Relaxed structures: Si3N4

In Si3N4, one N atom in 16 (site 1 of 4) was replaced by C, O or Se. All runs used one cell of 28 atoms, in which the atoms and the lattice relaxed.

O substituting for N (site 1 of 4) in Si3N4 (P31c), 1 in 16, relaxed in PBE (VASP):
28
Lattice="-0.0756 -0.0517 5.7085 -7.8812 -0.0361 0.1045 -3.9716 -6.7984 0.1141" pbc="T T T"
Si -5.565 -6.21 0.145
N -7.832 -0.048 0.124
Si -10.477 -5.707 0.247
Si -7.579 -1.777 0.209
N -8.915 -6.479 0.338
N -5.615 -4.459 0.273
N -9.103 -2.657 0.341
N -6.387 -6.758 1.572
N -6.644 -2.168 1.645
N -10.556 -4.743 1.72
Si -8.031 -6.203 1.84
Si -6.27 -3.88 1.811
Si -9.293 -3.523 1.876
N -7.866 -4.486 2.111
Si -1.744 -0.607 2.915
N -0.088 -0.036 2.924
Si -3.662 -5.122 3.002
N -5.149 -4.189 3.114
N -1.794 -2.366 3.071
Si -6.732 -1.27 3.125
O -5.318 -0.423 3.407
N -2.584 -0.069 4.366
N -2.792 -4.671 4.459
N -6.772 -2.334 4.506
Si -2.425 -2.959 4.63
Si -5.383 -3.393 4.673
Si -4.231 -0.62 4.685
N -4.022 -2.317 4.94

Se substituting for N (site 1 of 4) in Si3N4 (P31c), 1 in 16, spin-polarized, relaxed in PBE (VASP):
28
Lattice="-0.0042 -0.0925 5.7133 -8.1253 -0.0455 0.0073 -4.1046 -6.8024 0.1143" pbc="T T T"
N -9.185 -6.387 0.123
Si -10.834 -5.733 0.115
N -12.194 -6.843 0.188
Si -5.686 -6.14 0.172
Si -7.888 -1.793 0.161
N -5.825 -4.395 0.289
N -9.411 -2.71 0.253
N -6.589 -6.663 1.561
Si -8.256 -6.128 1.594
N -10.874 -4.79 1.627
N -7.085 -2.216 1.641
Si -6.524 -3.867 1.841
Si -9.599 -3.553 1.813
N -8.156 -4.523 2.114
Se -4.657 -1.16 2.619
Si -1.855 -0.621 2.92
N -4.339 -6.811 3.034
Si -3.822 -5.137 2.99
N -5.316 -4.146 3.119
N -1.819 -2.403 3.122
Si -7.022 -1.167 3.076
N -2.897 -4.72 4.44
N -6.89 -2.268 4.501
N -2.515 -0.086 4.456
Si -5.511 -3.347 4.698
Si -2.462 -3.03 4.675
Si -4.111 -0.699 4.731
N -4.05 -2.393 5.12
